Relaxed structures: FePt5

In FePt5, a fraction x of the Pt atoms was replaced by Au. Every composition used one cell of 6 atoms with 5 of these sites, and the atoms and the lattice relaxed.

FePt5 (C2/m), spin-polarized, relaxed in r2SCAN (VASP):
{"group": "C2/m", "cell": {"a": 12.097, "b": 2.757, "c": 5.53, "beta": 103.48}, "sites": [["Fe", "2a", 0, 0, 0], ["Pt", "2c", 0, 0, 0.5], ["Pt", "4i", 0.1601, 0.5, 0.3252], ["Pt", "4i", 0.1639, 0.5, 0.8351]]}

FePt3Au2 (C2/m), spin-polarized, relaxed in PBEsol (VASP):
{"group": "C2/m", "cell": {"a": 11.957, "b": 2.786, "c": 5.63, "beta": 103.77}, "sites": [["Au", "4i", 0.1639, 0.5, 0.3266], ["Fe", "2a", 0, 0, 0], ["Pt", "2c", 0, 0, 0.5], ["Pt", "4i", 0.159, 0.5, 0.8408]]}

FePt2Au3 (Cm), spin-polarized, relaxed in PBEsol (VASP):
{"group": "Cm", "cell": {"a": 12.042, "b": 2.83, "c": 5.631, "beta": 103.51}, "sites": [["Au", "2a", 0.1605, 0.5, 0.3275], ["Au", "2a", 0.3356, 0, 0.6744], ["Au", "2a", 0.3396, 0, 0.1626], ["Fe", "2a", 0.0048, 0, 0.9919], ["Pt", "2a", 0.0006, 0, 0.5053], ["Pt", "2a", 0.1589, 0.5, 0.8383]]}

FePtAu4 (C2/m), spin-polarized, relaxed in PBEsol (VASP):
{"group": "C2/m", "cell": {"a": 12.302, "b": 2.859, "c": 5.572, "beta": 103.23}, "sites": [["Au", "4i", 0.1605, 0.5, 0.3269], ["Au", "4i", 0.161, 0.5, 0.8354], ["Fe", "2a", 0, 0, 0], ["Pt", "2c", 0, 0, 0.5]]}

FeAu5 (C2/m), spin-polarized, relaxed in r2SCAN (VASP):
{"group": "C2/m", "cell": {"a": 12.096, "b": 2.899, "c": 5.967, "beta": 104.02}, "sites": [["Au", "2c", 0, 0, 0.5], ["Au", "4i", 0.1589, 0.5, 0.8428], ["Au", "4i", 0.164, 0.5, 0.3236], ["Fe", "2a", 0, 0, 0]]}

FeAu5 (C2/m), spin-polarized, relaxed in PBEsol (VASP):
{"group": "C2/m", "cell": {"a": 11.958, "b": 2.866, "c": 5.878, "beta": 104.04}, "sites": [["Au", "2c", 0, 0, 0.5], ["Au", "4i", 0.1594, 0.5, 0.8413], ["Au", "4i", 0.1638, 0.5, 0.3229], ["Fe", "2a", 0, 0, 0]]}
